Relaxed structures from a DFT study of B on As's site in InAs (F-43m)

They can include metastable forms and reference structures, such as a clean host or a free molecule. Learned potentials proposed many of the starting structures, and made any amorphous part.

A periodic cell (As26BIn27, charge -2), relaxed in r2SCAN+rVV10:
54
Lattice="9.1235 0 -9.1235 0 9.1235 -9.1235 9.1235 9.1235 0" pbc="T T T"
In 15.215 15.227 -18.221
In 11.974 11.948 -18.052
In 9.358 9.348 -18.011
As 13.644 13.644 -16.797
As 16.772 16.775 -16.764
B 10.651 10.688 -16.723
In 11.936 9.335 -15.438
In 9.314 11.943 -15.404
In 9.111 6.122 -15.184
In 6.114 9.114 -15.191
In 15.155 12.175 -15.202
In 12.169 15.155 -15.209
As 10.685 7.649 -13.725
As 13.629 10.582 -13.747
As 7.628 10.682 -13.712
As 10.577 13.641 -13.739
As 16.729 13.661 -13.69
As 13.673 16.711 -13.697
In 12.146 6.102 -12.161
In 9.109 9.111 -12.196
In 15.213 9.183 -12.164
In 6.084 12.168 -12.161
In 12.168 12.174 -12.222
In 9.161 15.222 -12.163
In 15.204 15.193 -12.169
In 9.123 3.054 -12.111
In 3.058 9.114 -12.13
As 13.696 7.616 -10.651
As 10.64 10.646 -10.669
As 10.71 4.523 -10.6
As 7.607 7.584 -10.641
As 16.784 10.591 -10.586
As 4.536 10.682 -10.615
As 7.609 13.7 -10.645
As 13.679 13.66 -10.647
As 10.607 16.775 -10.598
In 6.133 3.055 -9.126
In 9.122 6.034 -9.126
In 3.064 6.121 -9.138
In 6.056 9.112 -9.137
In 12.161 9.133 -9.124
In 9.13 12.169 -9.119
As 4.524 7.649 -7.565
As 10.643 7.585 -7.606
As 7.584 10.646 -7.606
As 13.702 10.644 -7.604
As 10.645 13.71 -7.603
As 7.646 4.523 -7.54
In 6.086 6.101 -6.101
In 9.127 9.132 -6.085
In 12.161 12.167 -6.085
As 4.559 4.575 -4.565
As 7.601 7.612 -4.553
As 10.645 10.644 -4.543

A periodic cell (As26BIn27), relaxed in r2SCAN+rVV10:
54
Lattice="9.1235 0 -9.1235 0 9.1235 -9.1235 9.1235 9.1235 0" pbc="T T T"
In 15.215 15.223 -18.232
In 9.344 9.333 -18.031
In 11.943 12.02 -18.036
As 13.644 13.64 -16.776
As 16.766 16.756 -16.763
B 10.646 10.638 -16.72
In 11.942 9.325 -15.413
In 9.337 12.018 -15.413
In 9.112 6.117 -15.189
In 6.118 9.132 -15.202
In 15.158 12.171 -15.195
In 12.177 15.187 -15.194
As 10.681 7.626 -13.716
As 13.634 10.565 -13.742
As 7.649 10.677 -13.729
As 10.6 13.642 -13.722
As 16.722 13.66 -13.688
As 13.684 16.729 -13.687
In 6.082 6.085 -12.168
In 12.158 6.096 -12.166
In 9.122 9.131 -12.194
In 15.209 9.172 -12.167
In 12.184 12.17 -12.213
In 9.147 15.228 -12.159
In 9.112 3.053 -12.119
In 3.049 9.136 -12.131
As 13.696 7.594 -10.653
As 10.652 10.638 -10.664
As 10.684 4.524 -10.608
As 7.593 7.606 -10.649
As 16.779 10.573 -10.595
As 4.515 10.685 -10.599
As 7.614 13.677 -10.64
As 13.688 13.661 -10.649
As 10.613 16.757 -10.605
In 6.132 3.051 -9.137
In 3.063 6.119 -9.135
In 9.111 6.074 -9.135
In 6.046 9.138 -9.125
In 12.167 9.129 -9.126
In 9.138 12.164 -9.113
As 7.644 4.521 -7.563
As 4.528 7.634 -7.565
As 10.646 7.58 -7.605
As 7.587 10.64 -7.599
As 13.703 10.636 -7.613
As 10.647 13.698 -7.604
In 6.085 6.102 -6.096
In 9.127 9.132 -6.085
In 12.156 12.158 -6.096
As 4.558 4.547 -4.573
As 7.601 7.596 -4.556
As 10.638 10.639 -4.547
In 6.087 3.059 -3.039

A periodic cell (As26BIn27, charge -1, atomic moments summing to 0.6 μB), relaxed in r2SCAN+rVV10:
54
Lattice="9.1235 0 -9.1235 0 9.1235 -9.1235 9.1235 9.1235 0" pbc="T T T"
In 9.351 9.339 -18.022
In 11.962 11.98 -18.044
As 13.646 13.641 -16.792
As 16.77 16.767 -16.761
B 10.65 10.664 -16.722
In 11.943 9.325 -15.428
In 9.327 11.98 -15.411
In 9.111 6.121 -15.185
In 6.114 9.121 -15.195
In 15.155 12.174 -15.2
In 12.168 15.163 -15.209
As 10.682 7.639 -13.719
As 13.629 10.575 -13.746
As 7.639 10.678 -13.722
As 10.582 13.641 -13.732
As 16.726 13.657 -13.69
As 13.675 16.712 -13.697
In 12.15 6.102 -12.16
In 9.113 9.12 -12.19
In 15.211 9.188 -12.163
In 12.173 12.174 -12.221
In 9.15 15.231 -12.163
In 15.201 15.197 -12.172
In 9.119 3.054 -12.114
In 3.056 9.121 -12.131
As 13.694 7.611 -10.652
As 10.644 10.644 -10.667
As 10.701 4.519 -10.602
As 7.604 7.583 -10.645
As 16.782 10.586 -10.588
As 4.53 10.677 -10.606
As 7.61 13.693 -10.641
As 13.682 13.658 -10.649
As 10.61 16.765 -10.602
In 6.13 3.054 -9.129
In 9.12 6.043 -9.126
In 3.064 6.12 -9.138
In 15.213 6.11 -9.104
In 6.062 9.121 -9.133
In 12.162 9.135 -9.124
In 9.134 12.171 -9.116
As 4.53 7.639 -7.567
As 10.643 7.582 -7.606
As 7.587 10.644 -7.604
As 13.701 10.64 -7.604
As 10.646 13.707 -7.602
As 7.644 4.516 -7.547
In 6.087 6.102 -6.097
In 9.128 9.136 -6.084
In 12.159 12.166 -6.087
As 4.558 4.565 -4.567
As 7.598 7.61 -4.555
As 10.645 10.641 -4.542
In 6.086 3.059 -3.039

A periodic cell (As63BIn64), relaxed in r2SCAN+rVV10:
128
Lattice="-12.1647 0 12.1647 0 12.1647 12.1647 -12.1647 12.1647 0" pbc="T T T"
In -9.13 6.096 3.036
In -12.172 9.161 3.049
In -15.169 12.167 3.038
As -10.613 10.68 4.519
As -13.619 13.711 4.494
As -4.553 4.552 4.559
As -7.601 7.6 4.565
In -12.16 12.168 6.044
In -15.17 15.196 6.05
In -6.085 0.005 6.082
In -12.172 6.081 6.093
In -6.083 6.079 6.082
In -15.202 9.129 6.08
In -9.136 9.147 6.059
As -7.607 4.554 7.611
As -10.636 7.597 7.603
As -4.561 7.596 7.605
As -7.599 10.638 7.596
As -13.679 10.65 7.598
As -16.729 13.694 7.604
As -10.641 13.681 7.588
As -13.68 16.721 7.597
In -15.207 6.082 9.124
In -18.251 9.129 9.129
In -12.162 9.124 9.121
In -6.084 9.129 9.127
In -15.207 12.169 9.126
In -9.123 12.169 9.112
In -12.152 15.203 9.116
In -15.204 18.245 9.128
In -12.178 3.039 9.168
In -9.141 6.063 9.15
In -21.292 12.169 9.163
In -18.284 15.198 9.161
As -13.689 7.606 10.646
As -7.602 7.591 10.646
As -10.641 10.643 10.644
As -4.553 10.636 10.645
As -13.683 13.688 10.646
As -7.599 13.68 10.642
As -10.642 16.728 10.644
As -13.686 19.764 10.645
As -10.623 4.515 10.693
As -16.738 10.653 10.654
As -19.841 13.716 10.715
As -16.735 16.72 10.651
In -15.162 3.038 12.154
In -18.237 6.08 12.161
In -12.176 6.064 12.16
In -15.215 9.127 12.17
In -9.127 9.118 12.17
In -21.281 9.162 12.161
In -18.293 12.171 12.173
In -12.166 12.164 12.165
In -6.068 12.17 12.166
In -15.214 15.203 12.178
In -9.118 15.209 12.162
In -18.276 18.224 12.183
In -12.156 18.259 12.174
In -15.179 21.312 12.18
In -24.12 12.367 12.372
In -21.524 15.051 12.392
As -13.635 4.509 13.713
As -16.728 7.597 13.698
As -10.646 7.588 13.687
As -13.687 10.644 13.689
As -7.601 10.644 13.683
As -19.817 10.685 13.721
B -22.814 13.655 13.686
As -16.743 13.683 13.689
As -10.646 13.686 13.685
As -4.545 13.684 13.684
As -19.82 16.674 13.664
As -13.685 16.728 13.688
As -7.602 16.729 13.686
As -16.729 19.76 13.675
As -10.644 19.783 13.688
As -13.641 22.847 13.656
In -21.507 12.369 15.002
In -24.101 15.047 14.986
In -15.179 6.061 15.191
In -12.161 9.119 15.204
In -6.078 9.124 15.203
In -18.275 9.15 15.194
In -15.219 12.17 15.207
In -9.125 12.164 15.208
In -18.294 15.199 15.217
In -12.169 15.209 15.213
In -6.074 15.203 15.196
In -21.284 18.225 15.213
In -15.216 18.245 15.212
As -13.684 7.592 16.729
As -16.734 10.639 16.731
As -10.649 10.644 16.732
As -19.821 13.631 16.675
As -13.689 13.68 16.732
As -7.604 13.688 16.726
As -22.832 16.677 16.682
As -16.739 16.71 16.723
As -10.646 16.73 16.73
As -19.769 19.767 16.726
As -13.683 19.762 16.726
As -16.723 22.814 16.724
In -15.203 9.13 18.248
In -18.273 12.183 18.222
In -21.277 15.199 18.204
In -24.312 18.227 18.223
In -18.248 18.245 18.248
In -9.127 9.124 18.253
In -12.165 12.171 18.263
In -15.216 15.202 18.255
In -9.135 15.203 18.256
As -13.686 10.636 19.778
As -16.728 13.661 19.768
As -10.647 13.685 19.786
As -19.77 16.709 19.758
As -13.687 16.712 19.777
As -22.819 19.761 19.768
As -16.728 19.77 19.768
As -19.773 22.815 19.774
In -15.18 12.182 21.315
In -18.239 15.202 21.282
In -21.282 18.245 21.28
In -24.314 21.312 21.317
As -16.717 16.712 22.811
As -19.769 19.762 22.814
As -13.634 13.633 22.861
As -22.839 22.847 22.854

A periodic cell (As63BIn64, charge -1, atomic moments summing to 0.6 μB), relaxed in r2SCAN+rVV10:
128
Lattice="-12.1647 0 12.1647 0 12.1647 12.1647 -12.1647 12.1647 0" pbc="T T T"
In -9.129 6.095 3.036
In -12.171 9.159 3.05
In -15.169 12.157 3.042
As -10.613 10.685 4.514
As -13.625 13.706 4.501
As -4.555 4.555 4.563
As -7.602 7.605 4.564
In -12.166 12.155 6.045
In -12.169 6.078 6.094
In -6.085 6.08 6.082
In -9.14 9.15 6.056
In -18.246 12.16 6.085
In -15.171 15.19 6.05
As -7.603 4.555 7.612
As -10.63 7.596 7.602
As -4.561 7.601 7.604
As -13.679 10.637 7.6
As -7.598 10.641 7.593
As -16.726 13.691 7.603
As -10.647 13.68 7.585
As -13.683 16.724 7.596
In -12.162 9.111 9.125
In -6.081 9.133 9.127
In -15.206 12.158 9.124
In -9.127 12.168 9.107
In -12.155 15.2 9.113
In -15.201 18.247 9.127
In -12.171 3.035 9.172
In -9.139 6.057 9.152
In -21.286 12.156 9.162
In -18.279 15.19 9.159
As -7.597 7.594 10.642
As -10.641 10.642 10.642
As -4.549 10.64 10.646
As -13.684 13.685 10.644
As -7.6 13.676 10.64
As -16.732 16.724 10.646
As -10.644 16.727 10.643
As -13.684 19.77 10.645
As -10.608 4.506 10.694
As -13.677 7.586 10.653
As -16.73 10.638 10.652
As -19.827 13.707 10.705
In -15.161 3.033 12.159
In -12.166 6.036 12.166
In -18.237 6.078 12.161
In -15.205 9.111 12.168
In -9.128 9.11 12.168
In -21.279 9.159 12.159
In -18.283 12.156 12.166
In -12.166 12.159 12.163
In -6.068 12.167 12.168
In -15.214 15.201 12.174
In -9.118 15.206 12.16
In -18.274 18.22 12.182
In -12.155 18.26 12.173
In -15.175 21.314 12.185
In -24.113 12.367 12.378
In -21.508 15.016 12.385
As -13.638 4.503 13.722
As -16.728 7.596 13.7
As -10.646 7.583 13.684
As -13.687 10.641 13.689
As -7.6 10.637 13.681
As -19.816 10.686 13.717
B -22.81 13.673 13.684
As -16.74 13.681 13.684
As -10.645 13.683 13.685
As -4.545 13.681 13.688
As -19.817 16.669 13.652
As -13.685 16.728 13.687
As -7.601 16.728 13.686
As -16.726 19.76 13.672
As -10.643 19.785 13.687
As -13.637 22.851 13.657
In -21.507 12.366 14.99
In -24.108 15.016 14.988
In -15.178 6.056 15.192
In -12.161 9.11 15.203
In -18.275 9.15 15.191
In -15.219 12.168 15.205
In -9.122 12.157 15.208
In -18.294 15.196 15.21
In -12.169 15.206 15.213
In -6.073 15.199 15.199
In -21.288 18.205 15.204
In -15.215 18.244 15.212
In -18.246 21.277 15.205
As -13.687 7.594 16.733
As -16.736 10.641 16.731
As -10.648 10.638 16.73
As -19.824 13.635 16.669
As -13.687 13.677 16.733
As -7.602 13.683 16.73
As -22.842 16.671 16.676
As -16.737 16.706 16.719
As -10.643 16.728 16.729
As -19.775 19.753 16.719
As -13.679 19.761 16.725
As -16.724 22.806 16.723
In -15.203 9.133 18.248
In -18.277 12.187 18.217
In -21.283 15.196 18.198
In -24.31 18.221 18.219
In -18.251 18.235 18.243
In -21.289 21.276 18.248
In -15.206 21.28 18.247
In -12.16 12.167 18.265
In -15.214 15.2 18.255
In -9.133 15.199 18.26
As -13.684 10.64 19.781
As -16.728 13.662 19.767
As -10.642 13.681 19.789
As -19.776 16.706 19.756
As -13.68 16.707 19.777
As -22.823 19.76 19.768
As -16.727 19.754 19.767
As -19.772 22.805 19.771
In -15.177 12.187 21.317
In -18.242 15.2 21.28
In -21.283 18.243 21.278
In -15.203 18.236 21.292
In -24.308 21.314 21.318
In -18.247 21.281 21.289
As -16.719 16.707 22.814
As -19.77 19.761 22.814
As -13.631 13.634 22.864
As -22.837 22.85 22.857

A periodic cell (As63BIn64, charge -2), relaxed in r2SCAN+rVV10:
128
Lattice="-12.1647 0 12.1647 0 12.1647 12.1647 -12.1647 12.1647 0" pbc="T T T"
In -6.069 3.034 3.038
In -9.13 6.095 3.035
In -12.175 9.161 3.055
In -15.167 12.153 3.054
As -10.608 10.691 4.514
As -13.645 13.72 4.521
As -4.558 4.562 4.565
As -7.605 7.611 4.561
In -12.177 12.15 6.039
In -9.13 3.033 6.098
In -12.167 6.08 6.095
In -6.087 6.084 6.08
In -9.146 9.151 6.056
In -18.244 12.157 6.09
In -15.183 15.188 6.06
As -7.602 4.561 7.609
As -10.633 7.6 7.604
As -4.561 7.606 7.604
As -13.682 10.637 7.603
As -7.603 10.647 7.596
As -16.726 13.689 7.605
As -10.65 13.68 7.575
As -13.684 16.728 7.599
In -12.167 9.11 9.125
In -6.084 9.132 9.127
In -15.21 12.154 9.121
In -9.133 12.171 9.108
In -18.27 15.188 9.149
In -12.159 15.196 9.108
In -15.2 18.249 9.128
In -12.165 3.042 9.18
In -9.14 6.057 9.15
In -21.277 12.153 9.168
As -7.6 7.599 10.645
As -16.728 10.637 10.649
As -10.643 10.641 10.644
As -4.551 10.645 10.647
As -13.687 13.685 10.642
As -7.601 13.678 10.643
As -16.73 16.728 10.645
As -10.649 16.725 10.642
As -13.682 19.776 10.648
As -10.592 4.511 10.696
As -13.676 7.585 10.654
As -19.808 13.72 10.688
In -15.155 3.042 12.166
In -12.166 6.024 12.165
In -18.237 6.08 12.163
In -15.206 9.11 12.163
In -9.131 9.108 12.172
In -21.276 9.161 12.155
In -18.289 12.151 12.155
In -12.168 12.16 12.162
In -6.067 12.17 12.174
In -15.219 15.198 12.172
In -9.12 15.206 12.16
In -18.273 18.22 12.184
In -12.156 18.261 12.174
In -15.177 21.316 12.191
In -24.106 12.375 12.391
In -21.498 14.979 12.378
As -19.817 16.674 13.639
As -13.636 4.511 13.736
As -16.727 7.6 13.697
As -10.644 7.576 13.686
As -13.686 10.641 13.687
As -7.601 10.638 13.684
As -19.816 10.69 13.721
B -22.811 13.698 13.683
As -16.751 13.681 13.682
As -10.645 13.682 13.685
As -4.538 13.683 13.691
As -13.686 16.725 13.684
As -7.601 16.726 13.688
As -16.727 19.763 13.675
As -10.642 19.793 13.688
As -13.636 22.856 13.657
In -21.516 12.376 14.977
In -24.121 14.978 14.994
In -15.181 6.057 15.19
In -12.158 9.108 15.2
In -18.274 9.151 15.185
In -15.22 12.171 15.198
In -9.121 12.157 15.21
In -18.298 15.205 15.207
In -12.168 15.205 15.211
In -21.287 18.191 15.206
In -15.214 18.244 15.21
In -18.246 21.275 15.209
As -13.684 7.598 16.729
As -16.733 10.647 16.727
As -10.647 10.639 16.731
As -19.826 13.638 16.668
As -13.686 13.678 16.731
As -7.601 13.683 16.73
As -22.857 16.673 16.673
As -16.734 16.71 16.719
As -10.642 16.726 16.73
As -19.776 19.752 16.718
As -13.682 19.76 16.728
As -16.726 22.805 16.727
In -15.202 9.132 18.246
In -18.278 12.19 18.216
In -21.289 15.204 18.193
In -24.309 18.219 18.219
In -18.252 18.234 18.243
In -21.286 21.275 18.249
In -15.208 21.278 18.25
In -12.156 12.17 18.266
In -15.211 15.204 18.255
As -13.683 10.644 19.779
As -16.728 13.669 19.767
As -10.64 13.683 19.797
As -19.778 16.709 19.759
As -13.676 16.71 19.778
As -22.82 19.762 19.767
As -16.727 19.751 19.768
As -19.77 22.803 19.772
In -15.177 12.19 21.318
In -18.242 15.203 21.283
In -21.285 18.244 21.28
In -15.203 18.235 21.293
In -24.304 21.315 21.317
In -18.246 21.278 21.288
As -16.719 16.711 22.818
As -19.768 19.76 22.813
As -13.63 13.638 22.867
As -22.841 22.855 22.859

A periodic cell (As26BIn27), relaxed in HSE06:
54
Lattice="9.1235 0 -9.1235 0 9.1235 -9.1235 9.1235 9.1235 0" pbc="T T T"
In 15.212 15.224 -18.231
In 9.339 9.327 -18.038
In 11.941 12.031 -18.032
As 13.65 13.644 -16.76
As 16.762 16.752 -16.75
B 10.647 10.625 -16.722
In 11.951 9.323 -15.408
In 9.344 12.03 -15.419
In 9.112 6.105 -15.194
In 6.107 9.131 -15.208
In 15.168 12.168 -15.196
In 12.173 15.195 -15.202
As 10.669 7.622 -13.715
As 13.641 10.582 -13.732
As 7.651 10.664 -13.734
As 10.615 13.648 -13.719
As 16.719 13.666 -13.686
As 13.687 16.725 -13.685
In 6.082 6.084 -12.167
In 12.157 6.099 -12.165
In 9.126 9.131 -12.187
In 15.21 9.17 -12.165
In 12.18 12.168 -12.202
In 9.145 15.226 -12.16
In 9.109 3.048 -12.131
In 3.044 9.133 -12.142
As 13.697 7.596 -10.651
As 10.651 10.639 -10.653
As 13.689 13.666 -10.651
As 10.67 4.526 -10.614
As 7.597 7.605 -10.649
As 16.774 10.586 -10.6
As 4.514 10.669 -10.597
As 7.61 13.68 -10.639
As 10.624 16.752 -10.61
In 6.121 3.047 -9.139
In 3.058 6.107 -9.136
In 9.114 6.077 -9.132
In 6.057 9.136 -9.121
In 12.17 9.128 -9.126
In 9.136 12.166 -9.117
As 7.638 4.522 -7.576
As 4.53 7.627 -7.578
As 10.644 7.592 -7.605
As 7.597 10.642 -7.601
As 13.697 10.641 -7.61
As 10.648 13.691 -7.603
In 6.085 6.102 -6.093
In 9.125 9.131 -6.081
In 12.16 12.163 -6.091
As 4.56 4.552 -4.568
As 7.601 7.597 -4.555
As 10.64 10.642 -4.553
In 6.087 3.061 -3.04

A periodic cell (As26BIn27, charge -1, net moment 1 μB), relaxed in HSE06:
54
Lattice="9.1235 0 -9.1235 0 9.1235 -9.1235 9.1235 9.1235 0" pbc="T T T"
In 15.211 15.228 -18.227
In 9.344 9.329 -18.031
In 11.954 11.997 -18.038
As 13.65 13.648 -16.77
B 10.65 10.646 -16.723
As 16.764 16.762 -16.749
In 11.951 9.323 -15.418
In 9.336 11.996 -15.416
In 9.111 6.107 -15.191
In 6.103 9.12 -15.202
In 15.168 12.168 -15.202
In 12.166 15.179 -15.208
As 10.67 7.632 -13.719
As 13.639 10.594 -13.736
As 7.643 10.664 -13.726
As 10.603 13.649 -13.724
As 16.724 13.665 -13.688
As 13.683 16.715 -13.69
In 12.153 6.103 -12.162
In 9.121 9.12 -12.185
In 15.209 9.18 -12.164
In 12.171 12.168 -12.208
In 9.148 15.228 -12.163
In 15.204 15.195 -12.168
In 9.115 3.048 -12.126
In 3.049 9.12 -12.144
As 13.696 7.61 -10.65
As 10.643 10.645 -10.654
As 10.684 4.526 -10.611
As 7.602 7.592 -10.647
As 16.775 10.597 -10.596
As 4.524 10.664 -10.604
As 7.609 13.694 -10.642
As 13.683 13.664 -10.649
As 10.624 16.76 -10.608
In 6.12 3.047 -9.134
In 3.059 6.107 -9.138
In 9.12 6.057 -9.127
In 6.066 9.12 -9.126
In 12.166 9.131 -9.125
In 9.132 12.172 -9.118
As 7.638 4.524 -7.566
As 4.53 7.633 -7.579
As 10.642 7.595 -7.607
As 7.599 10.644 -7.605
As 13.694 10.645 -7.605
As 10.647 13.699 -7.602
In 6.086 6.102 -6.095
In 9.127 9.131 -6.081
In 12.161 12.167 -6.086
As 4.561 4.565 -4.564
As 7.599 7.609 -4.553
As 10.644 10.645 -4.55
In 6.087 3.056 -3.039

A periodic cell (As26BIn27, charge -2), relaxed in HSE06:
54
Lattice="9.1235 0 -9.1235 0 9.1235 -9.1235 9.1235 9.1235 0" pbc="T T T"
In 15.215 15.225 -18.218
In 9.354 9.342 -18.017
In 11.968 11.951 -18.045
As 13.649 13.65 -16.784
As 16.768 16.772 -16.751
B 10.649 10.678 -16.723
In 11.943 9.336 -15.432
In 9.322 11.95 -15.408
In 9.109 6.113 -15.188
In 6.108 9.113 -15.191
In 15.163 12.172 -15.207
In 12.164 15.16 -15.211
As 10.673 7.645 -13.724
As 13.638 10.598 -13.738
As 7.632 10.677 -13.718
As 10.59 13.648 -13.729
As 16.726 13.665 -13.689
As 13.675 16.709 -13.695
In 12.142 6.1 -12.165
In 9.11 9.113 -12.193
In 15.211 9.181 -12.163
In 6.086 12.16 -12.163
In 12.166 12.171 -12.214
In 9.159 15.223 -12.161
In 15.204 15.194 -12.167
In 9.123 3.052 -12.12
In 3.058 9.113 -12.136
As 13.697 7.611 -10.652
As 10.639 10.644 -10.659
As 10.698 4.527 -10.605
As 7.609 7.587 -10.64
As 16.778 10.604 -10.593
As 4.534 10.678 -10.614
As 7.605 13.702 -10.646
As 13.681 13.664 -10.649
As 10.619 16.77 -10.604
In 6.124 3.052 -9.128
In 9.124 6.038 -9.124
In 3.061 6.114 -9.14
In 6.058 9.113 -9.138
In 12.168 9.131 -9.127
In 9.127 12.173 -9.123
As 7.64 4.526 -7.553
As 4.527 7.644 -7.576
As 10.644 7.596 -7.607
As 7.594 10.644 -7.609
As 13.697 10.646 -7.6
As 10.646 13.704 -7.603
In 3.041 3.048 -6.082
In 6.084 6.099 -6.104
In 9.125 9.13 -6.08
As 4.564 4.575 -4.56
As 7.598 7.611 -4.551
As 10.649 10.645 -4.547

A periodic cell (As26BIn27), relaxed in DD-RSH-CAM:
54
Lattice="9.1235 0 -9.1235 0 9.1235 -9.1235 9.1235 9.1235 0" pbc="T T T"
In 15.213 15.224 -18.232
In 9.338 9.324 -18.039
In 11.941 12.031 -18.032
As 13.65 13.645 -16.764
As 16.762 16.752 -16.752
B 10.647 10.624 -16.722
In 11.951 9.32 -15.408
In 9.344 12.03 -15.419
In 9.112 6.106 -15.193
In 6.109 9.131 -15.207
In 15.166 12.168 -15.196
In 12.174 15.193 -15.201
As 10.671 7.622 -13.715
As 13.64 10.578 -13.733
As 7.653 10.669 -13.735
As 10.612 13.648 -13.719
As 16.719 13.665 -13.686
As 13.686 16.727 -13.686
In 6.082 6.084 -12.167
In 12.159 6.098 -12.165
In 9.125 9.132 -12.188
In 15.21 9.17 -12.165
In 12.18 12.168 -12.204
In 9.144 15.226 -12.16
In 9.108 3.048 -12.129
In 3.044 9.133 -12.14
As 13.697 7.596 -10.651
As 10.652 10.639 -10.655
As 13.689 13.665 -10.65
As 10.673 4.526 -10.614
As 7.596 7.606 -10.648
As 16.775 10.583 -10.598
As 4.512 10.674 -10.595
As 7.611 13.679 -10.639
As 10.622 16.753 -10.61
In 6.123 3.047 -9.139
In 3.059 6.108 -9.136
In 9.114 6.076 -9.132
In 6.056 9.136 -9.121
In 12.17 9.128 -9.126
In 9.136 12.166 -9.116
As 7.638 4.523 -7.572
As 4.531 7.628 -7.575
As 10.644 7.591 -7.605
As 7.596 10.642 -7.6
As 13.698 10.641 -7.611
As 10.648 13.693 -7.603
In 6.084 6.101 -6.092
In 9.125 9.131 -6.082
In 12.159 12.162 -6.092
As 4.56 4.551 -4.569
As 7.601 7.597 -4.554
As 10.64 10.642 -4.551
In 6.087 3.061 -3.04

A periodic cell (As26BIn27, charge -1, net moment 1 μB), relaxed in DD-RSH-CAM:
54
Lattice="9.1235 0 -9.1235 0 9.1235 -9.1235 9.1235 9.1235 0" pbc="T T T"
In 15.212 15.229 -18.228
In 9.344 9.328 -18.031
In 11.955 11.996 -18.039
As 13.65 13.648 -16.774
As 16.765 16.763 -16.752
B 10.65 10.646 -16.723
In 11.951 9.32 -15.418
In 9.335 11.995 -15.416
In 9.11 6.108 -15.19
In 6.104 9.121 -15.201
In 15.165 12.168 -15.202
In 12.167 15.176 -15.208
As 10.672 7.633 -13.718
As 13.637 10.59 -13.738
As 7.643 10.669 -13.726
As 10.599 13.649 -13.724
As 16.724 13.663 -13.689
As 13.682 16.715 -13.69
In 12.154 6.103 -12.162
In 9.12 9.12 -12.186
In 15.209 9.18 -12.164
In 12.171 12.168 -12.21
In 9.148 15.228 -12.163
In 15.204 15.195 -12.168
In 9.115 3.048 -12.124
In 3.05 9.12 -12.142
As 13.697 7.611 -10.65
As 10.644 10.645 -10.655
As 10.688 4.526 -10.61
As 7.602 7.592 -10.646
As 16.777 10.593 -10.594
As 4.525 10.669 -10.604
As 7.609 13.694 -10.641
As 13.682 13.663 -10.649
As 10.621 16.761 -10.608
In 6.121 3.047 -9.134
In 3.059 6.109 -9.138
In 9.12 6.055 -9.127
In 6.064 9.121 -9.127
In 12.165 9.131 -9.125
In 9.133 12.171 -9.118
As 7.638 4.524 -7.562
As 4.53 7.634 -7.576
As 10.642 7.594 -7.607
As 7.597 10.645 -7.605
As 13.695 10.645 -7.605
As 10.648 13.701 -7.602
In 6.086 6.102 -6.093
In 9.127 9.132 -6.081
In 12.16 12.166 -6.086
As 4.56 4.565 -4.564
As 7.599 7.61 -4.552
As 10.644 10.645 -4.549
In 6.087 3.056 -3.039

A periodic cell (As26BIn27, charge -2), relaxed in DD-RSH-CAM:
54
Lattice="9.1235 0 -9.1235 0 9.1235 -9.1235 9.1235 9.1235 0" pbc="T T T"
In 15.215 15.226 -18.219
In 9.354 9.342 -18.016
In 11.969 11.951 -18.047
As 13.648 13.649 -16.788
As 16.769 16.773 -16.754
B 10.65 10.68 -16.722
In 11.942 9.335 -15.433
In 9.32 11.949 -15.407
In 9.109 6.115 -15.188
In 6.109 9.112 -15.191
In 15.16 12.172 -15.206
In 12.164 15.157 -15.211
As 10.676 7.646 -13.724
As 13.636 10.594 -13.74
As 7.631 10.679 -13.717
As 10.586 13.648 -13.73
As 16.726 13.664 -13.689
As 13.674 16.708 -13.696
In 12.143 6.1 -12.165
In 9.109 9.113 -12.194
In 15.211 9.182 -12.163
In 6.086 12.163 -12.163
In 12.166 12.171 -12.217
In 9.159 15.223 -12.161
In 15.204 15.193 -12.167
In 9.122 3.052 -12.117
In 3.058 9.112 -12.135
As 13.698 7.612 -10.653
As 10.639 10.645 -10.66
As 10.702 4.527 -10.604
As 7.61 7.586 -10.64
As 16.78 10.6 -10.591
As 4.535 10.68 -10.615
As 7.606 13.703 -10.646
As 13.68 13.663 -10.648
As 10.616 16.772 -10.603
In 6.126 3.052 -9.128
In 9.124 6.036 -9.124
In 3.061 6.115 -9.141
In 6.058 9.113 -9.138
In 12.167 9.131 -9.127
In 9.128 12.173 -9.122
As 4.527 7.645 -7.573
As 10.644 7.595 -7.607
As 7.592 10.644 -7.609
As 13.698 10.646 -7.6
As 10.646 13.706 -7.603
As 7.64 4.526 -7.549
In 3.041 3.047 -6.082
In 6.084 6.1 -6.103
In 9.125 9.13 -6.08
As 4.563 4.576 -4.561
As 7.598 7.612 -4.55
As 10.649 10.645 -4.546
